Relaxed structures: BaSrRu2O6

Shear strain was applied to BaSrRu2O6 between [001] and [010]. The strain is the decrease of the right angle between them, in hundredths of a radian. Indices refer to the conventional cell of the ordered crystal (Amm2). Only the atoms relaxed in the strained cells.

BaSrRu2O6 (Amm2), +1.5% shear strain between [001] and [010], relaxed in PBEsol (VASP):
{"group": "Pm", "cell": {"a": 3.247, "b": 7.467, "c": 5.383, "beta": 106.69}, "sites": [["Ba", "1b", 0.2459, 0.5, 0.496], ["O", "1a", 0.0574, 0, 0.1142], ["O", "1b", 0.9556, 0.5, 0.9119], ["O", "2c", 0.3872, 0.198, 0.7662], ["O", "2c", 0.6107, 0.2842, 0.2287], ["Ru", "2c", 0.9983, 0.2458, 0.9961], ["Sr", "1a", 0.7485, 0, 0.4959]]}

BaSrRu2O6 (Amm2), +3% shear strain between [001] and [010], relaxed in PBEsol (VASP):
{"group": "Pm", "cell": {"a": 3.247, "b": 7.467, "c": 5.36, "beta": 105.91}, "sites": [["Ba", "1b", 0.2437, 0.5, 0.4959], ["O", "1a", 0.0574, 0, 0.1135], ["O", "1b", 0.9557, 0.5, 0.9125], ["O", "2c", 0.3914, 0.1983, 0.7661], ["O", "2c", 0.6071, 0.284, 0.2289], ["Ru", "2c", 0.9986, 0.2458, 0.9961], ["Sr", "1a", 0.7492, 0, 0.4959]]}

BaSrRu2O6 (Amm2), +4.5% shear strain between [001] and [010], relaxed in PBEsol (VASP):
{"group": "Pm", "cell": {"a": 3.248, "b": 7.467, "c": 5.337, "beta": 105.12}, "sites": [["Ba", "1b", 0.2412, 0.5, 0.4956], ["O", "1a", 0.0571, 0, 0.1124], ["O", "1b", 0.956, 0.5, 0.9136], ["O", "2c", 0.3955, 0.1987, 0.7659], ["O", "2c", 0.6034, 0.2836, 0.2291], ["Ru", "2c", 0.9988, 0.2458, 0.9962], ["Sr", "1a", 0.75, 0, 0.496]]}
